Relaxed structures: AlB3N2As2

In AlB3N2As2, every As atom was replaced by P or Sb. Each began in the structure of AlB3N2As2, and the atoms and the lattice relaxed within its symmetry.

AlB3N2P2 (R3m), held on the lattice of AlB3N2As2, relaxed in PBEsol (Quantum ESPRESSO):
{"group": "R3m", "cell": {"a": 3.15, "c": 30.631}, "sites": [["Al", "3a", 0, 0, 0.5021], ["B", "3a", 0, 0, 0.2425], ["B", "3a", 0, 0, 0.7546], ["B", "3a", 0, 0, 0.9998], ["N", "3a", 0, 0, 0.1898], ["N", "3a", 0, 0, 0.4381], ["P", "3a", 0, 0, 0.6892], ["P", "3a", 0, 0, 0.934]]}
